Relaxed structures: MnSbSe2Br

Films of MnSbSe2Br were cut with (001) or (010) faces. Each has the bulk's composition, and bare surfaces. The in-plane lattice was held at the bulk's, and all atoms relaxed.

MnSbSe2Br (Pnma), spin-polarized, not the ground state, relaxed in HSE06:
{"group": "Pnma", "cell": {"a": 10.163, "b": 3.97, "c": 13.109}, "sites": [["Br", "4c", 0.0637, 0.75, 0.8852], ["Mn", "4c", 0.002, 0.25, 0.762], ["Sb", "4c", 0.1829, 0.75, 0.5429], ["Se", "4c", 0.0537, 0.25, 0.3842], ["Se", "4c", 0.2435, 0.25, 0.676]]}

MnSbSe2Br (Pnma), spin-polarized, not the ground state, relaxed in PBEsol:
{"group": "Pnma", "cell": {"a": 9.761, "b": 3.926, "c": 12.669}, "sites": [["Br", "4c", 0.0686, 0.75, 0.8891], ["Mn", "4c", 0.0061, 0.25, 0.7616], ["Sb", "4c", 0.1911, 0.75, 0.5332], ["Se", "4c", 0.0557, 0.25, 0.3821], ["Se", "4c", 0.2493, 0.25, 0.6775]]}

MnSbSe2Br (Pnma), spin-polarized, not the ground state, relaxed in r2SCAN:
{"group": "Pnma", "cell": {"a": 10.063, "b": 3.975, "c": 13.012}, "sites": [["Br", "4c", 0.0647, 0.75, 0.8866], ["Mn", "4c", 0.0027, 0.25, 0.7625], ["Sb", "4c", 0.1849, 0.75, 0.5407], ["Se", "4c", 0.0549, 0.25, 0.3831], ["Se", "4c", 0.2451, 0.25, 0.6773]]}

The (001) surface of MnSbSe2Br (Pnma), 12.7 Å film, spin-polarized, not the ground state, relaxed in HSE06:
20
Lattice="10.1654 0 0 0 3.9703 0 0 0 24.8268" pbc="T T F"
Sb 1.915 2.978 6.746
Br 5.719 2.978 7.272
Se 9.687 2.978 7.45
Se 2.606 0.993 8.377
Mn 5.299 0.993 8.924
Mn 10.132 0.993 9.312
Se 7.593 0.993 10.205
Br 0.711 2.978 10.943
Se 4.578 2.978 10.892
Sb 6.935 2.978 11.96
Sb 3.23 0.993 12.867
Se 5.588 0.993 13.935
Br 9.455 0.993 13.884
Se 2.573 2.978 14.622
Mn 0.033 2.978 15.515
Mn 4.867 2.978 15.903
Se 7.56 2.978 16.45
Se 0.478 0.993 17.376
Br 4.446 0.993 17.555
Sb 8.25 0.993 18.081

The (001) surface of MnSbSe2Br (Pnma), 12.7 Å film, spin-polarized, not the ground state, relaxed in PBEsol:
20
Lattice="9.7602 0 0 0 3.9263 0 0 0 24.8268" pbc="T T F"
Sb 1.954 2.945 6.885
Br 5.566 2.945 7.378
Se 9.3 2.945 7.606
Se 2.578 0.982 8.578
Mn 5.166 0.982 9.01
Mn 9.738 0.982 9.364
Se 7.348 0.982 10.276
Se 4.392 2.945 10.905
Br 0.715 2.945 11.018
Sb 6.738 2.945 12.123
Sb 3.022 0.982 12.704
Br 9.045 0.982 13.809
Se 5.368 0.982 13.922
Se 2.412 2.945 14.551
Mn 0.022 2.945 15.463
Mn 4.594 2.945 15.817
Se 7.182 2.945 16.248
Se 0.46 0.982 17.22
Br 4.194 0.982 17.449
Sb 7.807 0.982 17.941

The (001) surface of MnSbSe2Br (Pnma), 12.7 Å film, spin-polarized, not the ground state, relaxed in r2SCAN:
20
Lattice="10.0718 0 0 0 3.9755 0 0 0 24.8268" pbc="T T F"
Sb 1.899 2.982 6.755
Br 5.699 2.982 7.295
Se 9.579 2.982 7.48
Se 2.594 0.994 8.406
Mn 5.255 0.994 8.933
Mn 10.031 0.994 9.323
Se 7.532 0.994 10.198
Se 4.523 2.982 10.888
Br 0.694 2.982 10.956
Sb 6.89 2.982 11.986
Sb 3.182 0.994 12.841
Se 5.549 0.994 13.939
Br 9.378 0.994 13.87
Se 2.54 2.982 14.629
Mn 0.04 2.982 15.504
Mn 4.817 2.982 15.894
Se 7.478 2.982 16.421
Se 0.493 0.994 17.347
Br 4.373 0.994 17.531
Sb 8.173 0.994 18.071

The (010) surface of MnSbSe2Br (Pnma), 7.9 Å film, spin-polarized, not the ground state, relaxed in HSE06:
40
Lattice="13.1185 0 0 0 10.1654 0 0 0 18.8896" pbc="T T F"
Se 2.432 2.843 6.154
Se 4.127 7.926 6.154
Br 11.923 0.709 6.305
Se 11.622 4.378 6.311
Br 7.754 5.792 6.305
Se 8.056 9.46 6.311
Sb 7.127 1.672 6.718
Sb 12.551 6.755 6.718
Mn 3.161 0.33 6.889
Mn 3.398 5.413 6.889
Sb 0.445 3.136 7.785
Sb 6.114 8.218 7.785
Mn 9.466 4.989 7.945
Mn 10.212 10.072 7.945
Se 5.303 0.595 8.298
Se 1.256 5.678 8.298
Se 8.886 2.281 8.451
Se 10.792 7.363 8.451
Br 4.988 4.644 8.649
Br 1.571 9.727 8.649
Br 11.547 0.438 10.241
Br 8.131 5.521 10.241
Se 2.327 2.802 10.438
Se 4.232 7.885 10.438
Se 11.862 4.487 10.592
Se 7.816 9.57 10.592
Mn 2.907 0.093 10.945
Mn 3.652 5.176 10.945
Sb 7.004 1.947 11.105
Sb 12.674 7.03 11.105
Mn 9.721 4.752 12
Mn 9.957 9.835 12
Sb 0.567 3.411 12.171
Sb 5.992 8.494 12.171
Se 5.063 0.705 12.579
Br 5.364 4.374 12.585
Se 1.496 5.788 12.579
Br 1.195 9.456 12.585
Se 8.991 2.24 12.736
Se 10.686 7.322 12.736

The (010) surface of MnSbSe2Br (Pnma), 7.9 Å film, spin-polarized, not the ground state, relaxed in PBEsol:
40
Lattice="12.669 0 0 0 9.7602 0 0 0 18.8896" pbc="T T F"
Se 2.383 2.628 6.193
Se 3.952 7.508 6.193
Br 11.429 0.731 6.411
Se 11.235 4.338 6.387
Br 7.575 5.611 6.411
Se 7.769 9.218 6.387
Mn 3.05 0.172 6.929
Sb 6.721 1.788 6.906
Mn 3.284 5.052 6.929
Sb 12.282 6.668 6.906
Sb 0.393 2.913 7.868
Sb 5.941 7.793 7.868
Mn 9.738 0.008 8.068
Mn 9.266 4.888 8.068
Se 4.98 0.549 8.496
Se 1.355 5.429 8.496
Se 8.602 2.35 8.582
Br 4.93 4.289 8.594
Se 10.401 7.231 8.582
Br 1.405 9.169 8.594
Br 11.264 0.591 10.295
Se 2.268 2.53 10.307
Br 7.739 5.471 10.295
Se 4.067 7.41 10.307
Se 11.314 4.331 10.393
Se 7.689 9.211 10.393
Mn 3.403 4.872 10.822
Mn 2.931 9.752 10.822
Sb 6.728 1.967 11.021
Sb 12.276 6.848 11.021
Sb 0.387 3.092 11.984
Mn 9.385 4.708 11.961
Sb 5.948 7.972 11.984
Mn 9.619 9.588 11.961
Se 4.9 0.542 12.503
Br 5.094 4.15 12.478
Se 1.434 5.422 12.503
Br 1.24 9.03 12.478
Se 8.717 2.252 12.697
Se 10.286 7.132 12.697

The (010) surface of MnSbSe2Br (Pnma), 7.9 Å film, spin-polarized, not the ground state, relaxed in r2SCAN:
40
Lattice="13.0141 0 0 0 10.0718 0 0 0 18.8896" pbc="T T F"
Se 2.428 2.77 6.155
Se 4.079 7.806 6.155
Br 11.805 0.709 6.321
Se 11.517 4.389 6.326
Br 7.716 5.745 6.321
Se 8.004 9.425 6.326
Sb 7.028 1.722 6.753
Sb 12.494 6.758 6.753
Mn 3.124 0.267 6.891
Mn 3.383 5.303 6.891
Sb 0.432 3.08 7.789
Sb 6.075 8.116 7.789
Mn 9.417 4.987 7.984
Mn 10.105 10.023 7.984
Se 5.209 0.591 8.331
Se 1.298 5.627 8.331
Se 8.825 2.327 8.471
Se 10.696 7.363 8.471
Br 4.983 4.52 8.629
Br 1.524 9.556 8.629
Br 11.49 0.516 10.26
Br 8.031 5.552 10.26
Se 2.318 2.709 10.418
Se 4.189 7.744 10.418
Se 11.716 4.445 10.559
Se 7.805 9.481 10.559
Mn 2.909 0.049 10.905
Mn 3.598 5.085 10.905
Sb 6.939 1.956 11.101
Sb 12.582 6.992 11.101
Mn 9.631 4.769 11.998
Mn 9.891 9.805 11.998
Sb 0.52 3.314 12.137
Sb 5.987 8.35 12.137
Se 5.01 0.647 12.563
Br 5.298 4.327 12.568
Se 1.497 5.683 12.563
Br 1.209 9.363 12.568
Se 8.935 2.266 12.735
Se 10.586 7.302 12.735
